Relaxed structures: ZnBr2

One point defect at a time was put into a sheet of ZnBr2: Zn vacancy; Br vacancy; Zn-on-Br antisite. The perfect cell has 36 atoms. Its lattice was held, and the atoms relaxed.

A sheet of ZnBr2, relaxed in r2SCAN:
36
Lattice="7.7129 -11.5693 0 7.7129 11.5693 0 0 0 16.0116" pbc="T T F"
Br 5.785 -7.713 6.535
Br 9.641 -7.713 6.535
Br 5.785 -3.856 6.535
Br 9.641 -3.856 6.535
Br 1.928 0 6.535
Br 5.785 0 6.535
Br 9.641 0 6.535
Br 13.497 0 6.535
Br 5.785 3.856 6.535
Br 9.641 3.856 6.535
Br 5.785 7.713 6.535
Br 9.641 7.713 6.535
Zn 5.785 -5.785 8.006
Zn 9.641 -5.785 8.006
Zn 1.928 -1.928 8.006
Zn 5.785 -1.928 8.006
Zn 9.641 -1.928 8.006
Zn 13.497 -1.928 8.006
Zn 1.928 1.928 8.006
Zn 5.785 1.928 8.006
Zn 9.641 1.928 8.006
Zn 13.497 1.928 8.006
Zn 5.785 5.785 8.006
Zn 9.641 5.785 8.006
Br 7.713 -9.641 9.477
Br 3.856 -5.785 9.477
Br 7.713 -5.785 9.477
Br 3.856 -1.928 9.477
Br 7.713 -1.928 9.477
Br 11.569 -1.928 9.477
Br 3.856 1.928 9.477
Br 7.713 1.928 9.477
Br 11.569 1.928 9.477
Br 3.856 5.785 9.477
Br 7.713 5.785 9.477
Br 7.713 9.641 9.477

A sheet of ZnBr2, relaxed in PBEsol:
36
Lattice="7.6323 -11.4484 0 7.6323 11.4484 0 0 0 16.0116" pbc="T T F"
Br 5.724 -7.632 6.53
Br 9.54 -7.632 6.53
Br 5.724 -3.816 6.53
Br 9.54 -3.816 6.53
Br 1.908 0 6.53
Br 5.724 0 6.53
Br 9.54 0 6.53
Br 13.356 0 6.53
Br 5.724 3.816 6.53
Br 9.54 3.816 6.53
Br 5.724 7.632 6.53
Br 9.54 7.632 6.53
Zn 5.724 -5.724 8.006
Zn 9.54 -5.724 8.006
Zn 1.908 -1.908 8.006
Zn 5.724 -1.908 8.006
Zn 9.54 -1.908 8.006
Zn 13.356 -1.908 8.006
Zn 1.908 1.908 8.006
Zn 5.724 1.908 8.006
Zn 9.54 1.908 8.006
Zn 13.356 1.908 8.006
Zn 5.724 5.724 8.006
Zn 9.54 5.724 8.006
Br 7.632 -9.54 9.482
Br 3.816 -5.724 9.482
Br 7.632 -5.724 9.482
Br 3.816 -1.908 9.482
Br 7.632 -1.908 9.482
Br 11.448 -1.908 9.482
Br 3.816 1.908 9.482
Br 7.632 1.908 9.482
Br 11.448 1.908 9.482
Br 3.816 5.724 9.482
Br 7.632 5.724 9.482
Br 7.632 9.54 9.482

A neutral Zn vacancy in a sheet of ZnBr2, 36-atom cell, relaxed in r2SCAN:
35
Lattice="7.7129 -11.5693 0 7.7129 11.5693 0 0 0 16.0116" pbc="T T F"
Br 2.045 -0.467 5.484
Br 13.28 0.055 6.115
Br 9.564 7.273 6.202
Br 5.889 -7.467 6.291
Br 9.611 3.637 6.548
Br 5.8 -3.706 6.575
Br 9.564 -0.229 6.644
Br 9.601 -4.149 6.843
Br 5.824 0.241 6.783
Br 5.693 3.971 6.937
Br 5.823 7.909 6.879
Zn 2.487 -2.119 6.953
Br 9.552 -8.109 7.18
Zn 13.531 2.028 7.463
Zn 5.752 -5.684 7.974
Zn 13.241 -1.519 7.969
Zn 9.564 5.612 7.964
Zn 5.727 -1.755 8.087
Zn 9.746 1.75 8.06
Zn 9.488 -2.103 8.176
Zn 5.714 5.929 8.327
Br 8.259 -9.968 8.355
Zn 9.582 -5.979 8.447
Zn 5.805 2.027 8.502
Br 3.505 -1.941 9.09
Br 11.927 1.932 9.237
Br 11.52 5.753 9.393
Br 7.34 10.947 9.411
Br 7.557 -2.03 9.643
Br 11.454 -1.821 9.579
Br 7.795 5.964 9.59
Br 7.497 -5.989 9.657
Br 8.014 1.933 9.677
Br 11.525 -5.726 9.847
Br 4.175 1.869 10.107

A neutral Zn vacancy in a sheet of ZnBr2, 36-atom cell, relaxed in PBEsol:
35
Lattice="7.6323 -11.4484 0 7.6323 11.4484 0 0 0 16.0116" pbc="T T F"
Br 2.088 -0.438 5.486
Br 13.136 0.045 6.125
Br 9.448 7.205 6.202
Br 5.824 -7.39 6.293
Br 9.499 3.604 6.546
Br 5.736 -3.669 6.569
Br 9.471 -0.221 6.646
Br 9.499 -4.098 6.836
Br 5.784 0.235 6.771
Zn 2.51 -2.095 6.948
Br 5.612 3.919 6.926
Br 5.759 7.816 6.875
Br 9.454 -8.017 7.175
Zn 13.391 2.003 7.479
Zn 5.689 -5.628 7.973
Zn 13.104 -1.509 7.975
Zn 9.461 5.561 7.963
Zn 5.682 -1.74 8.086
Zn 9.637 1.738 8.067
Zn 9.396 -2.077 8.179
Br 8.17 -9.865 8.347
Zn 5.647 5.858 8.326
Zn 9.478 -5.91 8.44
Zn 5.73 1.996 8.49
Br 3.48 -1.924 9.098
Br 11.795 1.911 9.248
Br 11.395 5.694 9.399
Br 7.257 10.849 9.417
Br 7.486 -2.01 9.65
Br 11.342 -1.805 9.591
Br 7.709 5.882 9.594
Br 7.413 -5.916 9.66
Br 7.91 1.911 9.679
Br 11.401 -5.669 9.851
Br 4.094 1.842 10.08

A neutral Br vacancy in a sheet of ZnBr2, 36-atom cell, relaxed in r2SCAN:
35
Lattice="7.7129 -11.5693 0 7.7129 11.5693 0 0 0 16.0116" pbc="T T F"
Br 9.641 0 6.35
Br 9.641 -3.807 6.367
Br 9.641 3.807 6.367
Br 5.822 -7.729 6.506
Br 5.748 -3.84 6.506
Br 5.565 0 6.498
Br 13.717 0 6.498
Br 5.748 3.84 6.506
Br 5.822 7.729 6.506
Br 9.641 -7.704 6.555
Br 9.641 7.704 6.555
Zn 9.641 -5.657 7.883
Zn 9.641 -1.888 7.865
Zn 9.641 1.888 7.865
Zn 9.641 5.657 7.883
Zn 5.785 -5.785 7.952
Zn 5.756 -1.913 7.988
Zn 13.526 -1.913 7.988
Zn 5.756 1.913 7.988
Zn 13.526 1.913 7.988
Zn 5.785 5.785 7.952
Zn 1.928 -2.872 8.769
Zn 1.928 2.872 8.769
Br 7.734 -5.737 9.406
Br 11.548 -5.737 9.406
Br 7.749 -1.897 9.367
Br 11.533 -1.897 9.367
Br 7.749 1.897 9.367
Br 11.533 1.897 9.367
Br 7.734 5.737 9.406
Br 11.548 5.737 9.406
Br 7.607 -9.678 9.631
Br 3.963 -1.891 9.631
Br 3.963 1.891 9.631
Br 7.607 9.678 9.631

A neutral Br vacancy in a sheet of ZnBr2, 36-atom cell, relaxed in PBEsol:
35
Lattice="7.6323 -11.4484 0 7.6323 11.4484 0 0 0 16.0116" pbc="T T F"
Br 9.54 -3.762 6.369
Br 9.54 0 6.361
Br 9.54 3.762 6.369
Br 5.762 -7.649 6.503
Br 9.54 -7.626 6.538
Br 5.686 -3.799 6.503
Br 5.522 0 6.493
Br 13.559 0 6.493
Br 5.686 3.799 6.503
Br 5.762 7.649 6.503
Br 9.54 7.626 6.538
Zn 9.54 -5.599 7.88
Zn 9.54 -1.868 7.881
Zn 9.54 1.868 7.881
Zn 9.54 5.599 7.88
Zn 5.724 -5.724 7.954
Zn 5.694 -1.893 7.989
Zn 13.386 -1.893 7.989
Zn 5.694 1.893 7.989
Zn 13.386 1.893 7.989
Zn 5.724 5.724 7.954
Zn 1.908 -2.864 8.748
Zn 1.908 2.864 8.748
Br 7.657 -5.69 9.41
Br 11.423 -5.69 9.41
Br 7.662 -1.881 9.383
Br 11.418 -1.881 9.383
Br 7.662 1.881 9.383
Br 11.418 1.881 9.383
Br 7.657 5.69 9.41
Br 11.423 5.69 9.41
Br 7.54 -9.586 9.624
Br 3.908 -1.862 9.624
Br 3.908 1.862 9.624
Br 7.54 9.586 9.624

A neutral Zn-on-Br antisite in a sheet of ZnBr2, 36-atom cell, spin-polarized, relaxed in r2SCAN:
36
Lattice="7.7129 -11.5693 0 7.7129 11.5693 0 0 0 16.0116" pbc="T T F"
Br 9.641 0 6.44
Br 5.796 -7.719 6.522
Br 9.641 -7.468 6.465
Br 5.773 -3.851 6.522
Br 9.641 -3.753 6.464
Br 9.641 3.753 6.464
Br 5.773 3.851 6.522
Br 9.641 7.468 6.465
Br 5.796 7.719 6.522
Br 5.519 0 6.6
Br 13.763 0 6.6
Zn 1.928 0 6.932
Zn 1.928 -2.183 7.943
Zn 1.928 2.183 7.943
Zn 5.785 -5.785 7.987
Zn 9.641 -5.616 8.001
Zn 5.728 -1.964 8.048
Zn 13.554 -1.964 8.048
Zn 9.641 -1.872 7.965
Zn 9.641 1.872 7.965
Zn 5.728 1.964 8.048
Zn 13.554 1.964 8.048
Zn 9.641 5.616 8.001
Zn 5.785 5.785 7.987
Br 7.714 -1.876 9.435
Br 11.568 -1.876 9.435
Br 7.714 1.876 9.435
Br 11.568 1.876 9.435
Br 7.733 -9.483 9.53
Br 7.709 -5.68 9.462
Br 11.573 -5.68 9.462
Br 3.836 -2.086 9.53
Br 3.836 2.086 9.53
Br 7.709 5.68 9.462
Br 11.573 5.68 9.462
Br 7.733 9.483 9.53

A neutral Zn-on-Br antisite in a sheet of ZnBr2, 36-atom cell, spin-polarized, relaxed in PBEsol:
36
Lattice="7.6323 -11.4484 0 7.6323 11.4484 0 0 0 16.0116" pbc="T T F"
Br 9.54 -3.716 6.428
Br 9.54 0 6.397
Br 9.54 3.716 6.428
Br 5.746 -7.643 6.51
Br 9.54 -7.403 6.466
Br 5.702 -3.806 6.51
Br 5.702 3.806 6.51
Br 9.54 7.403 6.466
Br 5.746 7.643 6.51
Br 5.38 0 6.618
Br 13.7 0 6.618
Zn 1.908 0 7.022
Zn 9.54 -1.851 7.928
Zn 9.54 1.851 7.928
Zn 5.724 -5.724 7.975
Zn 9.54 -5.549 7.981
Zn 1.908 -2.186 8
Zn 1.908 2.186 8
Zn 9.54 5.549 7.981
Zn 5.724 5.724 7.975
Zn 5.651 -1.951 8.052
Zn 13.429 -1.951 8.052
Zn 5.651 1.951 8.052
Zn 13.429 1.951 8.052
Br 7.639 -1.847 9.412
Br 11.442 -1.847 9.412
Br 7.639 1.847 9.412
Br 11.442 1.847 9.412
Br 7.63 -5.601 9.451
Br 11.45 -5.601 9.451
Br 7.63 5.601 9.451
Br 11.45 5.601 9.451
Br 7.642 -9.347 9.573
Br 3.807 -2.101 9.573
Br 3.807 2.101 9.573
Br 7.642 9.347 9.573
